Relaxed structures: Zn2SeTe

In Zn2SeTe, one Se atom in 8 was replaced by Cl or Sb. All runs used one cell of 32 atoms, in which the atoms and the lattice relaxed.

Cl substituting for Se in Zn2SeTe (P-4m2), 1 in 8, relaxed in r2SCAN (VASP):
32
Lattice="8.4121 -0.0002 5.8521 -0.0002 8.4121 5.8521 -0.0007 -8.4131 5.8534" pbc="T T T"
Te 0.016 -0.014 5.818
Te 4.189 -0.013 5.818
Te 0.015 4.221 5.818
Te 4.219 -4.223 5.873
Te 8.398 0.016 5.873
Zn 6.344 -4.195 7.423
Zn 2.102 -4.048 7.369
Zn 2.103 0.034 7.414
Zn 6.272 -0.012 7.423
Zn 2.102 4.169 7.411
Zn 6.272 4.218 7.423
Zn 2.102 8.249 7.37
Cl 2.106 -6.314 8.772
Se 2.102 -2.051 8.791
Se 6.308 -2.103 8.771
Se 2.102 2.102 8.771
Se 6.256 2.103 8.752
Se 2.102 6.252 8.792
Zn 4.217 -2.068 10.12
Zn 8.4 -2.139 10.12
Zn 0.036 2.103 10.132
Zn 4.17 2.102 10.129
Zn 4.218 6.273 10.121
Zn 4.369 -6.31 10.173
Zn 8.253 2.103 10.174
Te 4.189 -4.194 11.67
Te 8.396 -4.222 11.725
Te 4.218 0.015 11.725
Zn 6.344 -0.013 13.274
Se 6.307 -2.104 14.624
Se 6.365 2.102 14.603
Zn 8.399 -2.067 15.972

Sb substituting for Se in Zn2SeTe (P-4m2), 1 in 8, relaxed in r2SCAN (VASP):
{"group": "I-42m", "cell": {"a": 11.841, "c": 11.805}, "sites": [["Sb", "2b", 0, 0, 0.5], ["Se", "2a", 0, 0, 0], ["Se", "4c", 0, 0.5, 0], ["Se", "8i", 0.2464, 0.2464, 0.0004], ["Te", "16j", 0.0004, 0.2517, 0.7507], ["Zn", "8i", 0.1229, 0.1229, 0.1174], ["Zn", "8i", 0.1303, 0.1303, 0.6171], ["Zn", "16j", 0.1248, 0.375, 0.3856]]}

Sb substituting for Se in Zn2SeTe (P-4m2), 1 in 8, relaxed in PBEsol (VASP):
{"group": "I-42m", "cell": {"a": 11.768, "c": 11.73}, "sites": [["Sb", "2b", 0, 0, 0.5], ["Se", "2a", 0, 0, 0], ["Se", "4c", 0, 0.5, 0], ["Se", "8i", 0.2465, 0.2465, 0], ["Te", "16j", 0.0006, 0.2513, 0.7507], ["Zn", "8i", 0.1232, 0.1232, 0.1172], ["Zn", "8i", 0.1304, 0.1304, 0.6167], ["Zn", "16j", 0.1243, 0.3749, 0.3849]]}
